Relaxed structures: PdNiGeSi

In PdNiGeSi, a fraction x of the Pd atoms was replaced by Pt. Every composition used one cell of 8 atoms with 2 of these sites, and the atoms and the lattice relaxed.

PtNiGeSi (Pmn21), relaxed in PBEsol (VASP):
{"group": "Pmn2_1", "cell": {"a": 3.499, "b": 5.51, "c": 5.847}, "sites": [["Ge", "2a", 0, 0.4363, 0.0798], ["Ni", "2a", 0, 0.2452, 0.6918], ["Pt", "2a", 0, 0.7751, 0.8149], ["Si", "2a", 0, 0.9254, 0.4135]]}
